CrReNi8 (P4/m)

CrReNi8 was modelled from WNi4 (I4/m) by replacing W by Cr, then replacing 50% of the Cr by Mo in an ordered pattern, then replacing Mo by Re.

Method
We optimised the atoms and lattice with plane-wave r2SCAN in our DFT code, keeping the symmetry. For comparison we relaxed it with the hybrid HSE06 (our DFT code), PBEsol (our DFT code) and the machine-learned potential MACE-MPA-0.

Computing times, on virtual CPUs of a shared AMD EPYC server
Method | k-points | One run
r2SCAN (our DFT code) | 9×6×6 | 78 s on 1 CPU
r2SCAN (VASP) | 9×6×6 | not given
PBEsol (our DFT code) | 9×6×6 | 49 s on 1 CPU
r2SCAN (our DFT code, second run) | 9×6×6 | 64 s on 1 CPU
HSE06 (our DFT code) | 9×6×6 | 1.8 min on 8 CPUs
MACE-MPA-0 | n/a | under 1 s on 1 CPU
PBEsol+DMFT (w2dynamics) | 10×6×6 | not given
One run is the wall time to compute the 10-atom cell from scratch, at fixed geometry with those k-points, plus any analysis of its bands, orbitals and charges, which differs between methods. DMFT's k-points and times are for primitive cells, which can have fewer atoms, and one run covers its bands and all the iterations of its loop.

The properties listed below are for a state with no moment on Cr or Ni. HSE06 tends to make a metal's bands too wide and its moments too large, so a GGA is often nearer to measurement. The density of states is a broadened average over interpolated bands, and can be 20% or more from the value at the Fermi level itself.

Structure
The crystal is tetragonal, P4/m (No. 83), with a = 5.568 Å, c = 3.493 Å. Its sites are Ni 4j (0.205, 0.401, 0), 4k (0.301, 0.103, 1/2); Re 1a (0, 0, 0); Cr 1d (1/2, 1/2, 1/2).

Properties
Property | Method and value
Formation energy (eV/atom) | r2SCAN gives 0.039, HSE06 gives 0.281, PBEsol gives −0.051, MACE-MPA-0 gives −0.005
Volume per atom (Å³) | r2SCAN gives 10.83, HSE06 gives 10.76, PBEsol gives 10.76, MACE-MPA-0 gives 11.41
Bulk modulus (GPa) | PBEsol gives 263, MACE-MPA-0 gives 223
Density of states at E_F (states/eV per atom) | r2SCAN gives 1.00, HSE06 gives 0.56, PBEsol gives 1.04
Shear modulus (GPa) | PBEsol gives 122, MACE-MPA-0 gives 110
Debye temperature from elasticity (K) | PBEsol gives 503, MACE-MPA-0 gives 482
Highest phonon at Γ (cm⁻¹) | r2SCAN gives 292, HSE06 gives 296, PBEsol gives 294, MACE-MPA-0 gives 255

It has no band gap in r2SCAN, and the states at the Fermi level are mainly Ni d. It has none in HSE06 either. Dynamical mean-field theory (PBEsol+DMFT in w2dynamics; U = 4.5 eV and J = 0.7 eV on Cr d; U = 8.5 eV and J = 0.93 eV on Ni d) describes the paramagnet at 600 K. Such results depend on U and J. The paramagnet is a Fermi liquid. It has a mass enhancement of 1.6 and unscreened d moments of up to 0.9 μB.

Stability
At 0 K, r2SCAN finds no imaginary vibration at the zone centre. In r2SCAN it is unstable against its elements.